Relaxed structures: W3MoSTe7

Sheets with different numbers of (001) layers were taken from layered W3MoSTe7, stacked as in the bulk. Indices refer to the conventional cell of the ordered crystal (Pm). Each sheet stands free in vacuum, and its atoms and in-plane lattice relaxed.

A sheet of W3MoSTe7 (Pm), 1 layer, relaxed in PBE+D3(BJ) (GPAW):
12
Lattice="6.1657 0 0 0 3.4232 0 0 0 23.5807" pbc="T T F"
Te 4.515 1.712 6.476
Te 1.465 0 7.089
W 3.898 0 8.479
W 6.093 1.712 8.699
Te 2.357 1.712 10.011
Te 5.462 0 10.718
Te 2.429 0 13.023
S 5.474 1.712 13.992
W 3.146 1.712 14.989
Mo 0.731 0 15.136
Te 4.568 0 16.679
Te 1.46 1.712 17.093

A sheet of W3MoSTe7 (Pm), 2 layers, relaxed in PBE+D3(BJ) (GPAW):
24
Lattice="6.1668 0 0 0 3.4271 0 0 0 36.9349" pbc="T T F"
Te 4.528 1.714 6.451
Te 1.476 0 7.065
W 3.911 0 8.452
W 6.107 1.714 8.674
Te 2.371 1.714 9.982
Te 5.474 0 10.692
Te 2.416 0 12.994
S 5.478 1.714 13.968
W 3.137 1.714 14.956
Mo 0.732 0 15.119
Te 4.556 0 16.619
Te 1.476 1.714 17.075
Te 5.029 1.714 19.869
Te 1.981 0 20.498
W 4.417 0 21.868
W 0.444 1.714 22.092
Te 2.874 1.714 23.398
Te 5.977 0 24.109
Te 2.92 0 26.397
S 5.963 1.714 27.362
W 3.635 1.714 28.361
Mo 1.218 0 28.508
Te 5.056 0 30.05
Te 1.948 1.714 30.463
